Relaxed structures: TlInTe5

One point defect at a time was put into TlInTe5: Te vacancy (4-fold site); Tl interstitial; H interstitial. The perfect cell has 28 atoms. Its lattice was held, and the atoms relaxed.

TlInTe5 (I-4), relaxed in PBEsol:
{"group": "I-4", "cell": {"a": 7.985, "c": 7.35}, "sites": [["In", "2d", 0, 0.5, 0.75], ["Te", "2a", 0, 0, 0], ["Te", "8g", 0.1838, 0.2949, 0.507], ["Tl", "2c", 0, 0.5, 0.25]]}

A neutral Te vacancy (4-fold site) in TlInTe5 (I-4), 28-atom cell, spin-polarized, relaxed in PBEsol:
{"group": "I-4", "cell": {"a": 11.293, "c": 14.699}, "sites": [["In", "8g", 0.2414, 0.2516, 0.6264], ["Te", "2a", 0, 0, 0], ["Te", "2b", 0, 0, 0.5], ["Te", "2c", 0, 0.5, 0.25], ["Te", "8g", 0.0466, 0.2579, 0.7449], ["Te", "8g", 0.0565, 0.7408, 0.4943], ["Te", "8g", 0.0569, 0.7405, 0.9996], ["Te", "8g", 0.0617, 0.2383, 0.2466], ["Tl", "8g", 0.2388, 0.2515, 0.8726]]}

A neutral Tl interstitial in TlInTe5 (I-4), 28-atom cell, relaxed in PBEsol:
29
Lattice="7.9855 0 -7.3496 0 7.9855 -7.3496 7.9855 0 7.3496" pbc="T T T"
Te 10.291 6.47 -11.168
Te 6.487 5.681 -10.858
In 8.034 4.004 -9.186
Tl 11.951 7.973 -9.182
Te 6.304 2.493 -7.532
Te 9.501 5.484 -7.249
Te 5.485 6.304 -7.237
Te 13.511 6.406 -7.152
Tl 7.905 3.768 -5.469
In 4.069 7.959 -5.452
Te 3.993 3.993 -4.111
Te 5.68 1.516 -3.818
Te 11.978 3.993 -3.656
Te 6.511 5.634 -3.667
Te 10.279 6.478 -3.721
Te 9.484 2.305 -3.508
Tl 4.02 0.013 -1.832
In 7.937 3.981 -1.836
Tl 3.993 3.993 -1.059
Te 9.667 5.492 -0.182
Te 7.985 0 0.08
Te 10.486 1.681 0.113
Te 6.47 2.502 0.1
Te 2.46 1.579 0.198
In 11.902 0.027 1.897
Tl 8.066 4.218 1.881
Te 5.692 1.507 3.629
Te 9.46 2.352 3.683
Te 7.985 0 7.296

A neutral H interstitial in TlInTe5 (I-4), 28-atom cell, relaxed in PBEsol:
29
Lattice="7.9855 0 -7.3496 0 7.9855 -7.3496 7.9855 0 7.3496" pbc="T T T"
Te 10.324 6.54 -11.053
Te 6.479 5.684 -10.856
In 7.978 4.024 -9.122
Tl 3.949 7.951 -9.122
Te 6.329 2.511 -7.382
Te 9.658 5.488 -7.372
Te 7.985 0 -7.306
Te 5.477 6.326 -7.209
Te 13.468 6.322 -7.222
Tl 8.049 3.928 -5.467
In 11.952 7.95 -5.465
Te 3.993 3.993 -3.84
Te 5.647 1.445 -3.703
Te 10.295 6.484 -3.7
Te 11.978 3.993 -3.601
Te 6.536 5.635 -3.559
Te 9.492 2.302 -3.507
H 3.993 3.993 -2.142
Tl 12.022 0.034 -1.772
In 7.993 3.961 -1.773
Te 6.313 2.498 -0.022
Te 9.642 5.474 -0.033
Te 7.985 0 0.055
Te 2.503 1.664 0.128
Te 10.494 1.659 0.14
In 4.019 0.035 1.885
Tl 7.922 4.058 1.882
Te 5.676 1.502 3.65
Te 9.435 2.35 3.791
